Relaxed structures: ScAlGa2N4

Shear strain was applied to ScAlGa2N4 between [001] and [100]. The strain is the decrease of the right angle between them, in hundredths of a radian. Indices refer to the conventional cell of the ordered crystal (Pm). Only the atoms relaxed in the strained cells.

ScAlGa2N4 (Pm), +1.8% shear strain between [001] and [100], relaxed in PBEsol (VASP):
{"group": "Pm", "cell": {"a": 5.173, "b": 3.24, "c": 5.642, "beta": 90.92}, "sites": [["Al", "1b", 0.9993, 0.5, 0.8271], ["Ga", "1a", 0.5008, 0, 0.6685], ["Ga", "1a", 0.9989, 0, 0.3379], ["N", "1a", 0.1192, 0, 0.6746], ["N", "1a", 0.6244, 0, 0.351], ["N", "1b", 0.0972, 0.5, 0.1582], ["N", "1b", 0.6338, 0.5, 0.8181], ["Sc", "1b", 0.5064, 0.5, 0.1645]]}

ScAlGa2N4 (Pm), +3.6% shear strain between [001] and [100], relaxed in PBEsol (VASP):
{"group": "Pm", "cell": {"a": 5.173, "b": 3.24, "c": 5.643, "beta": 91.95}, "sites": [["Al", "1b", 0.999, 0.5, 0.8271], ["Ga", "1a", 0.5009, 0, 0.6672], ["Ga", "1a", 0.9989, 0, 0.3381], ["N", "1a", 0.1195, 0, 0.6761], ["N", "1a", 0.624, 0, 0.351], ["N", "1b", 0.097, 0.5, 0.1598], ["N", "1b", 0.6341, 0.5, 0.8178], ["Sc", "1b", 0.5064, 0.5, 0.1629]]}

ScAlGa2N4 (Pm), +5.4% shear strain between [001] and [100], relaxed in PBEsol (VASP):
{"group": "Pm", "cell": {"a": 5.174, "b": 3.24, "c": 5.644, "beta": 92.98}, "sites": [["Al", "1b", 0.9988, 0.5, 0.8272], ["Ga", "1a", 0.501, 0, 0.666], ["Ga", "1a", 0.9989, 0, 0.3382], ["N", "1a", 0.12, 0, 0.6776], ["N", "1a", 0.6237, 0, 0.3508], ["N", "1b", 0.0969, 0.5, 0.1615], ["N", "1b", 0.6343, 0.5, 0.8175], ["Sc", "1b", 0.5063, 0.5, 0.1613]]}
